Relaxed structures: TaWSe3Te

One point defect at a time was put into TaWSe3Te: Se-on-Ta antisite (next to 6 Se); Te-on-W antisite (next to 6 Se). The perfect cell has 36 atoms. Its lattice was held, and the atoms relaxed.

A neutral Se-on-Ta antisite (next to 6 Se) in TaWSe3Te (P3m1), 36-atom cell, relaxed in r2SCAN+rVV10:
36
Lattice="5.1475 2.9719 0 5.1475 -2.9719 0 0 0 -26.5818" pbc="T T T"
Se 5.128 -2.96 -25.123
Se 3.409 0.012 -25.124
Se 6.843 0.01 -25.123
W 3.411 -1.968 -23.523
W 6.843 -1.97 -23.519
W 5.125 1.001 -23.523
Te 3.412 0.01 -21.664
Te 6.842 0.014 -21.671
Te 10.271 0.01 -21.671
Se 6.721 -1.9 -18.474
Se 8.486 0.807 -18.341
Se 5.26 1.162 -18.341
Ta 5.219 -2.836 -16.663
Se 4.054 -0.36 -16.655
Ta 6.781 -0.131 -16.663
Se 8.489 0.802 -14.981
Se 5.265 1.162 -14.981
Se 6.722 -1.9 -14.854
Te 3.405 0.015 -11.652
Te 6.885 0.018 -11.645
Te 5.142 2.943 -11.645
Ta 3.552 -1.906 -9.685
Ta 6.734 -1.907 -9.69
Ta 5.142 0.847 -9.685
Se 3.366 0.037 -8.056
Se 6.917 0.035 -8.056
Se 5.144 2.907 -8.056
Se 3.419 -1.973 -4.917
Se 6.848 -1.973 -4.917
Se 5.134 0.996 -4.917
W 3.417 0.007 -3.298
W 6.85 0.007 -3.298
W 10.281 0.007 -3.298
Se 3.418 -1.974 -1.679
Se 6.849 -1.974 -1.679
Se 5.134 0.998 -1.679

A neutral Te-on-W antisite (next to 6 Se) in TaWSe3Te (P3m1), 36-atom cell, relaxed in r2SCAN+rVV10:
36
Lattice="5.1475 2.9719 0 5.1475 -2.9719 0 0 0 -26.5818" pbc="T T T"
Se 5.13 -2.961 -25.068
Se 3.412 0.009 -25.08
Se 6.843 0.006 -25.068
W 3.412 -1.969 -23.472
W 6.847 -1.975 -23.471
W 5.125 0.998 -23.472
Te 3.414 0.008 -21.611
Te 6.844 0.008 -21.615
Te 10.276 0.008 -21.615
Se 6.852 -1.977 -18.323
Se 5.137 0.993 -18.322
Se 8.569 0.994 -18.322
Ta 3.42 0.004 -16.656
Ta 6.854 0.004 -16.656
Ta 10.285 0.002 -16.656
Se 6.852 -1.977 -14.99
Se 5.137 0.993 -14.99
Se 8.57 0.995 -14.99
Te 3.397 0.017 -11.666
Te 6.879 0.018 -11.66
Te 5.137 2.946 -11.66
Ta 3.546 -1.902 -9.696
Ta 6.731 -1.907 -9.699
Ta 5.134 0.848 -9.696
Se 3.364 0.036 -8.054
Se 6.909 0.036 -8.07
Se 5.137 2.911 -8.07
Se 8.463 0.749 -4.991
Se 5.296 1.208 -4.991
Se 6.698 -1.889 -4.94
W 5.119 -2.878 -3.276
Te 3.817 -0.225 -3.281
W 6.765 -0.026 -3.276
Se 6.705 -1.893 -1.621
Se 8.461 0.751 -1.566
Se 5.294 1.209 -1.566

A neutral Te-on-W antisite (next to 6 Se) in TaWSe3Te (P3m1), 36-atom cell, relaxed in rVV10:
36
Lattice="5.2231 3.0156 0 5.2231 -3.0156 0 0 0 -26.7117" pbc="T T T"
Se 5.203 -3.002 -25.218
Se 3.46 0.01 -25.234
Se 6.94 0.006 -25.218
W 3.46 -1.996 -23.593
W 6.946 -2.003 -23.591
W 5.197 1.013 -23.593
Te 3.461 0.009 -21.698
Te 6.942 0.01 -21.703
Te 10.424 0.01 -21.703
Se 6.954 -2.007 -18.427
Se 5.214 1.008 -18.426
Se 8.696 1.008 -18.426
Ta 3.472 0.003 -16.73
Ta 6.956 0.003 -16.73
Ta 10.437 0.002 -16.73
Se 6.954 -2.007 -15.034
Se 5.214 1.007 -15.034
Se 8.697 1.008 -15.034
Te 3.453 0.014 -11.751
Te 6.988 0.014 -11.741
Te 5.221 2.984 -11.741
Ta 3.601 -1.931 -9.742
Ta 6.837 -1.94 -9.744
Ta 5.212 0.859 -9.742
Se 3.42 0.033 -8.063
Se 7.012 0.033 -8.087
Se 5.216 2.954 -8.087
Se 6.783 -1.908 -4.996
Se 8.585 0.753 -5.048
Se 5.379 1.231 -5.048
W 5.189 -2.92 -3.294
Te 3.868 -0.226 -3.3
W 6.862 -0.022 -3.294
Se 6.79 -1.913 -1.601
Se 8.583 0.756 -1.545
Se 5.376 1.232 -1.545
